Crystal record: Ca3Fe2MnO8 (P21)

The starting structure is that of Ca3Fe2TiO8 (P21), with Ti replaced by Mn.

Method
VASP relaxed the atoms and the lattice in PBE+U, with PBE PAW potentials (O, Ca_pv, Mn_pv, Fe_pv), a 520 eV cutoff, Gaussian smearing of 0.05 eV, U = 3.9 eV on Mn d, U = 5.3 eV on Fe d and 4×4×2 k-points along the computed cell's own vectors. r2SCAN was run once at that geometry, with no U, from the same starting spins. The spins are collinear and spin–orbit coupling is left out, so no moment has an orbital part. An atom's moment is the part within a sphere round it, so the atoms' moments needn't add up to the cell's. In a test, such moments on V to Ni lay typically 0.2 to 0.4 μB from measured ordered moments. In a test, a search of spin orders like the one below ended with antiparallel spins for three in four known antiferromagnets, and with parallel ones for seven in eight ferromagnets.

Computing times, on virtual CPUs of a shared server
Method | k-points | Work | Runs | Total CPU time
PBE+U (VASP) | 4×4×2 | 1 cell of 28 atoms, relaxed | 7 | 7.6 h
r2SCAN (VASP) | 4×4×2 | 1 cell of 28 atoms, fixed geometry | 1 | 2.3 h
A total includes any relaxation, mostly from another method's geometry, and further runs for band edges, spin states, other properties or references, whose cells and meshes can differ.

The PBE+U formation energy is against the pure elements, each relaxed by the same method but with no U on Mn or Fe. It includes the fitted corrections of Wang et al. (2021) that the Materials Project uses: −0.687 eV for each O, −1.668 eV for each Mn and −2.256 eV for each Fe. In a test on known compounds, such values lay typically 0.05 eV per atom from measured enthalpies, and over 0.18 in one case of ten. It doesn't show whether the crystal is stable against other compounds.

Structure
The crystal is monoclinic (P21). Its 28-atom cell in fractional coordinates:
a, b, c = 5.528, 5.454, 11.179 Å; α, β, γ = 90°, 90.18°, 90°
O 0.0324 0.7672 0.6446
O 0.0135 0.7773 0.3536
O 0.9676 0.2672 0.3554
O 0.9865 0.2773 0.6464
O 0.5196 0.7202 0.701
O 0.5294 0.7317 0.2977
O 0.4804 0.2202 0.299
O 0.4706 0.2317 0.7024
O 0.6297 0.5923 0.9999
O 0.3703 0.0923 0.0001
O 0.8225 0.0257 0.8547
O 0.8225 0.0257 0.1502
O 0.1775 0.5257 0.1453
O 0.1775 0.5257 0.8498
O 0.6644 0.9805 0.495
O 0.3356 0.4805 0.505
Ca 0.7732 0.4692 0.8103
Ca 0.7747 0.4711 0.1906
Ca 0.2268 0.9692 0.1897
Ca 0.2253 0.9711 0.8094
Ca 0.7669 0.5327 0.5001
Ca 0.2331 0.0327 0.4999
Mn 0.7407 0.9985 0.3312
Mn 0.2593 0.4985 0.6688
Fe 0.6849 0.9415 0.0013
Fe 0.3151 0.4415 0.9987
Fe 0.7414 0.9984 0.6669
Fe 0.2586 0.4984 0.3331

Spin moments in μB, in the same order of atoms:
PBE+U: 0.08 −0.08 −0.08 0.08 0.10 −0.10 −0.10 0.10 0.01 −0.01 −0.10 −0.15 0.10 0.15 0.04 −0.04 0.00 0.01 0.00 −0.01 0.00 0.00 2.97 −2.97 −4.14 4.14 4.24 −4.24
r2SCAN: 0.08 −0.08 −0.08 0.08 0.10 −0.09 −0.10 0.09 0.00 0.00 −0.13 −0.18 0.13 0.18 0.10 −0.10 0.00 0.01 0.00 −0.01 −0.01 0.01 2.74 −2.74 −3.89 3.89 4.02 −4.02

Results
Property | Method and value
Net spin moment of the 28-atom cell | PBE+U gives 0.00 μB, r2SCAN gives 0.00 μB
Formation energy | PBE+U gives −2.488 eV/atom
Volume | PBE+U gives 12.04 Å³ per atom

In PBE+U the state given has antiparallel spins that cancel, and a gap at the computed k-points. Its spins started with sizes of 5 μB on Mn and 5 μB on Fe. The crystal was first relaxed from a start with parallel spins, and two other patterns of signs were then tried at that geometry. The lower lay 6 meV per atom of Fe or Mn below the first state, so it was relaxed in its turn and is the one given. The first had parallel spins, with a net moment of 26.00 μB for this cell. So small a difference leaves the true order open. The relaxation kept the symmetry of the atoms and their starting spins. Any distortions of under 0.02 Å were then averaged out.